Relaxed structures: GeSi2C2

In GeSi2C2, every Si atom was replaced by Sn or Pb. Each began in the structure of GeSi2C2, and the atoms and the lattice relaxed within its symmetry.

GeSi2C2 (R3m), relaxed in rev-vdW-DF2 (CP2K):
{"group": "R3m", "cell": {"a": 3.25, "c": 41.743}, "sites": [["C", "3a", 0, 0, 0.0999], ["C", "3a", 0, 0, 0.4979], ["C", "3a", 0, 0, 0.7068], ["C", "3a", 0, 0, 0.8956], ["Ge", "3a", 0, 0, 0.1483], ["Ge", "3a", 0, 0, 0.5457], ["Si", "3a", 0, 0, 0.3031], ["Si", "3a", 0, 0, 0.3595], ["Si", "3a", 0, 0, 0.7526], ["Si", "3a", 0, 0, 0.9407]]}

GeSn2C2 (R3m), unstable to distortion according to a learned potential, relaxed in PBEsol (VASP):
{"group": "R3m", "cell": {"a": 3.355, "c": 52.231}, "sites": [["C", "3a", 0, 0, 0.1229], ["C", "3a", 0, 0, 0.2791], ["C", "3a", 0, 0, 0.506], ["C", "3a", 0, 0, 0.8888], ["Ge", "3a", 0, 0, 0.4679], ["Ge", "3a", 0, 0, 0.8514], ["Sn", "3a", 0, 0, 0.0801], ["Sn", "3a", 0, 0, 0.2383], ["Sn", "3a", 0, 0, 0.6298], ["Sn", "3a", 0, 0, 0.6858]]}

GeSn2C2 (R3m), unstable to distortion according to a learned potential, relaxed in rev-vdW-DF2 (CP2K):
{"group": "R3m", "cell": {"a": 3.426, "c": 53.764}, "sites": [["C", "3a", 0, 0, 0.1112], ["C", "3a", 0, 0, 0.4933], ["C", "3a", 0, 0, 0.722], ["C", "3a", 0, 0, 0.8759], ["Ge", "3a", 0, 0, 0.1481], ["Ge", "3a", 0, 0, 0.5309], ["Sn", "3a", 0, 0, 0.3163], ["Sn", "3a", 0, 0, 0.3718], ["Sn", "3a", 0, 0, 0.7624], ["Sn", "3a", 0, 0, 0.9181]]}

GePb2C2 (R3m), relaxed in PBEsol (VASP):
{"group": "R3m", "cell": {"a": 3.415, "c": 54.332}, "sites": [["C", "3a", 0, 0, 0.1247], ["C", "3a", 0, 0, 0.2776], ["C", "3a", 0, 0, 0.5055], ["C", "3a", 0, 0, 0.886], ["Ge", "3a", 0, 0, 0.4686], ["Ge", "3a", 0, 0, 0.8501], ["Pb", "3a", 0, 0, 0.0813], ["Pb", "3a", 0, 0, 0.2371], ["Pb", "3a", 0, 0, 0.6311], ["Pb", "3a", 0, 0, 0.688]]}

GePb2C2 (R3m), relaxed in rev-vdW-DF2 (CP2K):
{"group": "R3m", "cell": {"a": 3.505, "c": 55.756}, "sites": [["C", "3a", 0, 0, 0.1141], ["C", "3a", 0, 0, 0.4941], ["C", "3a", 0, 0, 0.7231], ["C", "3a", 0, 0, 0.8744], ["Ge", "3a", 0, 0, 0.1495], ["Ge", "3a", 0, 0, 0.5305], ["Pb", "3a", 0, 0, 0.3132], ["Pb", "3a", 0, 0, 0.37], ["Pb", "3a", 0, 0, 0.7636], ["Pb", "3a", 0, 0, 0.9176]]}
